Relaxed structures: LiCdBO3

One point defect at a time was put into LiCdBO3: Cd vacancy; Li-on-Cd antisite. The perfect cell has 36 atoms. Its lattice was held, and the atoms relaxed.

LiCdBO3 (P-6), relaxed in r2SCAN:
{"group": "P-6", "cell": {"a": 8.312, "c": 3.254}, "sites": [["B", "1a", 0, 0, 0], ["B", "1d", "1/3", "2/3", 0.5], ["B", "1e", "2/3", "1/3", 0], ["Cd", "3k", 0.3276, 0.0302, 0.5], ["Li", "3j", 0.0413, 0.6581, 0], ["O", "3j", 0.086, 0.1915, 0], ["O", "3j", 0.4755, 0.248, 0], ["O", "3k", 0.1446, 0.6044, 0.5]]}

LiCdBO3 (P-6), relaxed in PBEsol:
{"group": "P-6", "cell": {"a": 8.316, "c": 3.241}, "sites": [["B", "1a", 0, 0, 0], ["B", "1d", "1/3", "2/3", 0.5], ["B", "1e", "2/3", "1/3", 0], ["Cd", "3k", 0.3283, 0.0302, 0.5], ["Li", "3j", 0.0414, 0.6584, 0], ["O", "3j", 0.0851, 0.1921, 0], ["O", "3j", 0.475, 0.2477, 0], ["O", "3k", 0.1439, 0.6029, 0.5]]}

A neutral Cd vacancy in LiCdBO3 (P-6), 36-atom cell, spin-polarized, relaxed in r2SCAN:
35
Lattice="0 0 -6.5083 4.1558 -7.1981 0 -4.1558 -7.1981 0" pbc="T T T"
O 1.277 -9.007 -6.487
O 2.913 -6.522 -6.468
Cd 0.995 -12.062 -4.881
Cd 1.613 -7.473 -4.881
O -0.303 -6.249 -4.881
B -0.102 -4.896 -4.881
O 1.231 -4.558 -4.881
O -1.08 -3.964 -4.881
O 1.277 -9.007 -3.276
O 2.913 -6.522 -3.294
B -0.01 -14.367 -3.212
O -0.082 -10.969 -3.238
B 0.019 -9.593 -3.207
Li -1.181 -6.948 -3.209
O -3.007 -6.418 -3.235
Li 2.374 -4.655 -3.211
Li -1.166 -2.77 -3.248
O -1.066 -8.803 -3.08
O 0.004 -1.316 -3.07
Cd 1.131 -12.017 -1.627
Cd -2.65 -9.243 -1.627
Cd 1.595 -7.443 -1.627
O -0.218 -6.151 -1.627
B 0.026 -4.789 -1.627
O 1.316 -4.301 -1.627
O -1.037 -3.901 -1.627
O -1.066 -8.803 -0.174
O 0.004 -1.316 -0.184
B -0.01 -14.367 -0.042
O -0.082 -10.969 -0.016
B 0.019 -9.593 -0.047
Li -1.181 -6.948 -0.045
O -3.007 -6.418 -0.019
Li 2.374 -4.655 -0.043
Li -1.166 -2.77 -0.007

A neutral Cd vacancy in LiCdBO3 (P-6), 36-atom cell, spin-polarized, relaxed in PBEsol (doubtful):
35
Lattice="0 0 -6.4821 4.1581 -7.202 0 -4.1581 -7.202 0" pbc="T T T"
O 2.906 -6.528 -6.453
Li 2.35 -4.634 -6.475
Li -1.155 -2.784 -6.465
O 1.279 -8.983 -6.448
Cd 1.052 -12.075 -4.862
Cd 1.56 -7.393 -4.862
O -0.366 -6.278 -4.862
B -0.071 -4.926 -4.862
O 1.25 -4.588 -4.862
O -1.07 -3.981 -4.862
O 1.279 -8.983 -3.275
O 2.906 -6.528 -3.27
Li -1.155 -2.784 -3.258
O -0.051 -10.978 -3.237
B 0.03 -9.593 -3.198
B 4.138 -7.177 -3.189
Li -1.179 -6.956 -3.207
O -3.015 -6.423 -3.215
Li 2.35 -4.634 -3.248
O -1.073 -8.827 -3.058
O 0.003 -1.321 -3.042
Cd 1.135 -12.024 -1.621
Cd -2.654 -9.259 -1.621
Cd 1.593 -7.441 -1.621
O -0.208 -6.159 -1.621
B 0.027 -4.791 -1.621
O 1.317 -4.29 -1.621
O -1.047 -3.91 -1.621
O -1.073 -8.827 -0.183
O 0.003 -1.321 -0.199
B 4.138 -7.177 -0.052
O -0.051 -10.978 -0.004
B 0.03 -9.593 -0.043
Li -1.179 -6.956 -0.035
O -3.015 -6.423 -0.026

A neutral Li-on-Cd antisite in LiCdBO3 (P-6), 36-atom cell, spin-polarized, relaxed in r2SCAN:
36
Lattice="0 0 -6.5083 4.1558 -7.1981 0 -4.1558 -7.1981 0" pbc="T T T"
B -0.024 -9.6 -6.502
O 1.209 -8.966 -6.504
O -1.185 -8.886 -6.486
B -4.141 -7.218 -6.503
Li -1.137 -6.936 -6.486
O 2.939 -6.574 -6.485
Li 2.355 -4.674 -6.473
Li -1.218 -2.766 -6.492
Cd 1.085 -12.063 -4.881
Li -2.65 -9.36 -4.881
Cd 1.569 -7.418 -4.881
O -0.23 -6.13 -4.881
B 0.008 -4.756 -4.881
O 1.273 -4.239 -4.881
O -1.091 -3.906 -4.881
B -0.024 -9.6 -3.26
O 1.209 -8.966 -3.259
O -1.185 -8.886 -3.277
B -4.141 -7.218 -3.259
Li -1.137 -6.936 -3.276
O 2.939 -6.574 -3.278
Li 2.355 -4.674 -3.29
Li -1.218 -2.766 -3.27
O -0.061 -10.982 -3.245
O -2.993 -6.447 -3.245
O 0.093 -1.38 -3.249
Cd 1.125 -12.045 -1.627
Cd -2.67 -9.326 -1.627
Cd 1.579 -7.399 -1.627
O -0.265 -6.171 -1.627
B 0.006 -4.81 -1.627
O 1.313 -4.363 -1.627
O -1.037 -3.898 -1.627
O -0.061 -10.982 -0.009
O -2.993 -6.447 -0.009
O 0.093 -1.38 -0.006

A neutral Li-on-Cd antisite in LiCdBO3 (P-6), 36-atom cell, spin-polarized, relaxed in PBEsol:
36
Lattice="0 0 -6.4821 4.1581 -7.202 0 -4.1581 -7.202 0" pbc="T T T"
B -0.023 -9.603 -6.478
O 1.214 -8.968 -6.476
O -1.189 -8.892 -6.463
Li -1.136 -6.938 -6.463
O 2.931 -6.582 -6.459
Li -1.217 -2.768 -6.467
B 0.012 -0.022 -6.479
Li 2.354 -4.678 -6.445
Cd 1.093 -12.065 -4.862
Li -2.662 -9.371 -4.862
Cd 1.564 -7.417 -4.862
O -0.226 -6.139 -4.862
B 0.01 -4.76 -4.862
O 1.273 -4.233 -4.862
O -1.097 -3.912 -4.862
O -1.189 -8.892 -3.26
Li -1.136 -6.938 -3.26
O 2.931 -6.582 -3.264
Li 2.354 -4.678 -3.278
Li -1.217 -2.768 -3.256
O -0.057 -10.992 -3.232
B -0.023 -9.603 -3.245
O 1.214 -8.968 -3.248
O -2.997 -6.442 -3.233
O 0.103 -1.385 -3.234
B 0.012 -0.022 -3.244
Cd 1.128 -12.049 -1.621
Cd -2.669 -9.331 -1.621
Cd 1.575 -7.405 -1.621
O -0.252 -6.178 -1.621
B 0.007 -4.811 -1.621
O 1.313 -4.349 -1.621
O -1.049 -3.907 -1.621
O -0.057 -10.992 -0.01
O -2.997 -6.442 -0.008
O 0.103 -1.385 -0.007
